Relaxed structures: Pb4C3Ge

Films of Pb4C3Ge with (11-20) faces were cut to different thicknesses. Each has the bulk's composition, and bare surfaces. Indices refer to the conventional cell of the ordered crystal (P3m1). The in-plane lattice was held at the bulk's, and all atoms relaxed.

Pb4C3Ge (P3m1), relaxed in PBE:
{"group": "P3m1", "cell": {"a": 3.918, "c": 13.444}, "sites": [["C", "1a", 0, 0, 0.0007], ["C", "1b", "1/3", "2/3", 0.2279], ["C", "1c", "2/3", "1/3", 0.7717], ["Ge", "1a", 0, 0, 0.5097], ["Pb", "1a", 0, 0, 0.1733], ["Pb", "1a", 0, 0, 0.7205], ["Pb", "1b", "1/3", "2/3", 0.4001], ["Pb", "1c", "2/3", "1/3", 0.9481]]}

The (11-20) surface of Pb4C3Ge (P3m1), 3.9 Å film, relaxed in PBE:
16
Lattice="13.4436 0 0 0 6.7853 0 0 0 14.9659" pbc="T T F"
Ge 6.65 3.661 5.734
C 13.286 3.354 6.613
C 10.019 1.445 6.713
C 3.079 5.255 6.8
Pb 7.84 1.592 7.047
Pb 4.193 3.349 6.998
Pb 11.114 3.339 7.062
Pb 0.928 5.147 7.288
Pb 0.928 1.754 7.678
Pb 7.84 4.985 7.919
Pb 11.114 6.732 7.904
Pb 4.193 6.741 7.967
C 3.079 1.863 8.166
C 10.019 4.838 8.252
C 13.286 6.746 8.353
Ge 6.65 0.268 9.231

The (11-20) surface of Pb4C3Ge (P3m1), 5.9 Å film, relaxed in PBE:
24
Lattice="13.4436 0 0 0 6.7853 0 0 0 16.9317" pbc="T T F"
Pb 8.108 1.516 6.057
Pb 3.843 2.454 6.446
Pb 10.854 4.04 6.638
Pb 0.745 5.038 6.641
Ge 6.568 3.885 7.077
C 9.374 2.321 7.825
C 12.883 3.242 7.827
C 2.803 4.13 7.812
Pb 11.659 0.405 8.466
C 4.433 1.24 8.466
Pb 1.553 1.423 8.466
Ge 6.323 1.704 8.466
C 10.311 5.327 8.466
Pb 4.698 5.737 8.466
Pb 8.186 5.991 8.466
C 0.365 6.345 8.466
C 9.374 2.321 9.107
C 12.883 3.242 9.105
C 2.803 4.13 9.12
Ge 6.568 3.885 9.855
Pb 10.854 4.04 10.293
Pb 0.745 5.038 10.29
Pb 3.843 2.454 10.486
Pb 8.108 1.516 10.875

The (11-20) surface of Pb4C3Ge (P3m1), 7.9 Å film, relaxed in PBE:
32
Lattice="13.4436 0 0 0 6.7853 0 0 0 18.8976" pbc="T T F"
Pb 7.966 1.285 5.777
Ge 6.795 4.288 6.287
C 0.013 3.306 6.427
Pb 11.241 3.37 6.847
C 2.986 5.607 6.761
Pb 4.106 3.656 6.917
Pb 0.833 5.367 6.976
C 9.751 1.705 7.227
Ge 6.688 6.401 7.787
Pb 3.908 0.073 8.421
Pb 10.944 0.086 8.447
Pb 0.723 2.222 8.418
C 10.216 4.608 8.446
C 13.308 0.029 8.492
C 3.097 2.283 8.473
Pb 8.197 3.213 8.524
C 13.308 3.422 10.405
C 3.097 5.676 10.424
Pb 8.197 6.606 10.374
C 10.216 1.215 10.452
Pb 3.908 3.466 10.477
Pb 10.944 3.479 10.45
Pb 0.723 5.615 10.479
Ge 6.688 3.008 11.111
C 9.751 5.098 11.67
Pb 0.833 1.974 11.922
Pb 4.106 0.263 11.981
C 2.986 2.214 12.137
Pb 11.241 6.763 12.051
C 0.013 6.698 12.471
Ge 6.795 0.895 12.61
Pb 7.966 4.678 13.121

The (11-20) surface of Pb4C3Ge (P3m1), 9.8 Å film, relaxed in PBE:
40
Lattice="13.4436 0 0 0 6.7853 0 0 0 20.8635" pbc="T T F"
Pb 8.452 0.642 5.645
Pb 3.704 3.257 6.511
C 0.037 3.397 6.507
Ge 6.599 2.64 6.718
Pb 11.272 3.285 6.848
Pb 0.766 5.577 6.775
C 10.17 1.359 6.879
C 2.907 5.281 7.176
Pb 7.944 4.771 8.034
Ge 6.594 0.557 8.173
Pb 3.835 0.027 8.535
Pb 11.083 0.082 8.529
Pb 0.703 2.324 8.54
C 3.046 2.25 8.536
C 10.256 4.678 8.47
C 13.396 0.104 8.556
C 10.325 1.242 10.432
Pb 7.993 1.326 10.432
Pb 3.866 3.409 10.432
Pb 10.998 3.511 10.432
C 13.353 3.488 10.432
Ge 6.713 3.81 10.432
C 3.122 5.633 10.432
Pb 0.758 5.685 10.432
Pb 3.835 0.027 12.329
Pb 11.083 0.082 12.334
C 13.396 0.104 12.308
Pb 0.703 2.324 12.324
C 3.046 2.25 12.328
C 10.256 4.678 12.394
Ge 6.594 0.557 12.691
Pb 7.944 4.771 12.83
C 2.907 5.281 13.687
C 10.17 1.359 13.984
Pb 11.272 3.285 14.016
Ge 6.599 2.64 14.146
Pb 0.766 5.577 14.088
Pb 3.704 3.257 14.353
C 0.037 3.397 14.356
Pb 8.452 0.642 15.219
